BiAsSe4 (I41/a)

This crystal was built from BiAsO4 (I41/a) by replacing O by Se.

Structure relaxed by PBEsol in the program VASP. Also run on that structure: r2SCAN (VASP). Relaxed separately: the machine-learned potential SevenNet-l3i5.

Computing times, on virtual CPUs of a shared server
Method | k-points | One run
PBEsol (VASP) | 6×6×6 | 5 min on 2 CPUs
r2SCAN (VASP) | 6×6×6 | 7.4 min on 4 CPUs
SevenNet-l3i5 | n/a | under 1 s on 1 CPU
One run is the wall time to compute the 12-atom cell from scratch, at fixed geometry with those k-points, plus any analysis of its bands, orbitals and charges, which differs between methods.

A machine-learned potential finds that this structure, once disturbed, distorts and gains at least 97 meV per atom. The density of states is a broadened average over interpolated bands, and can be 20% or more from the value at the Fermi level itself.

The crystal is tetragonal (I41/a). Its primitive cell in extended XYZ format, in Å:
12
Lattice="0 -6.4016 0 6.4016 0 0 -3.2008 3.2008 7.5889" pbc="T T T"
Se 1.637 -4.357 2.404
Se 4.765 -5.245 1.39
Se -1.156 1.564 5.185
Se 4.765 -2.045 2.404
Se 2.045 1.564 6.199
Se 1.156 -1.564 5.185
Se 1.637 -1.156 1.39
Se -2.045 -1.564 6.199
As 0 -3.201 3.794
As 0 0 0
Bi 3.201 0 3.794
Bi 3.201 -3.201 0

At 0 K, SevenNet-l3i5 finds a vibration that is very soft or unstable. In PBEsol it is unstable against its elements.

Property | Method and value
Formation energy (eV/atom) | PBEsol gives 0.030, SevenNet-l3i5 gives −0.037
Volume per atom (Å³) | PBEsol gives 25.92, SevenNet-l3i5 gives 26.73
Density of states within 0.4 eV of E_F (states/eV per atom) | PBEsol gives 0.49, r2SCAN gives 0.42

It has no band gap in PBEsol, and the states at the Fermi level are mainly Se p.